Crystal record: Ta3MoRu4Au4 (Imm2)

Ta3MoRu4Au4 was modelled from TaRuAu (I4mm) by replacing 25% of the Ta by Mo in an ordered pattern.

How was it computed?
Structure relaxed by r2SCAN in a DFT program. Relaxed separately: the hybrid HSE06, PBEsol and the machine-learned potential MACE-MPA-0.

Computing times, on virtual CPUs of a shared AMD EPYC server
Method | k-points | One run
r2SCAN | 7×7×7 | 4.4 min on 1 CPU
PBEsol | 7×7×7 | 2.3 min on 1 CPU
r2SCAN+SOC | 7×7×7 | 4.9 min on 6 CPUs
HSE06 | 7×7×7 | 2.8 min on 16 CPUs
MACE-MPA-0 | n/a | under 1 s on 1 CPU
One run is the wall time to compute the 12-atom cell from scratch, at fixed geometry with those k-points, plus any analysis of its bands, orbitals and charges, which differs between methods.

HSE06 tends to make a metal's bands too wide and its moments too large, so a GGA is often nearer to measurement. The density of states is a broadened average over interpolated bands, and can be 20% or more from the value at the Fermi level itself.

Where are the atoms?
data_Ta3MoRu4Au4
_symmetry_space_group_name_H-M 'Imm2'
_symmetry_Int_Tables_number 44
_cell_length_a 4.673
_cell_length_b 9.352
_cell_length_c 8.888
_cell_angle_alpha 90
_cell_angle_beta 90
_cell_angle_gamma 90
loop_
_atom_site_label
_atom_site_fract_x
_atom_site_fract_y
_atom_site_fract_z
Ru1 0 0.5 0.3639
Ru2 0 0.2462 0.8649
Ru3 0 0 0.3625
Mo1 0 0 0.9947
Ta1 0 0.2501 0.5013
Ta2 0 0.5 0.0003
Au1 0 0.2488 0.1796
Au2 0.5 0 0.1792
Au3 0 0 0.679

What is known of its stability?
At 0 K, r2SCAN finds no imaginary vibration at the zone centre, though PBEsol finds it unstable, with imaginary vibration at the zone centre (down to 38i cm⁻¹).

What does the calculation predict?
Property | r2SCAN | HSE06 | PBEsol | MACE-MPA-0
Formation energy (eV/atom) | −0.091 | −0.140 | −0.070 | −0.072
Volume per atom (Å³) | 16.18 | 16.06 | 15.90 | 16.33
Bulk modulus (GPa) | n/a | n/a | n/a | 194
Density of states within 0.4 eV of E_F (states/eV per atom) | 0.55 | 0.42 | 0.61 | n/a

It has no band gap in r2SCAN. It has none in HSE06 either.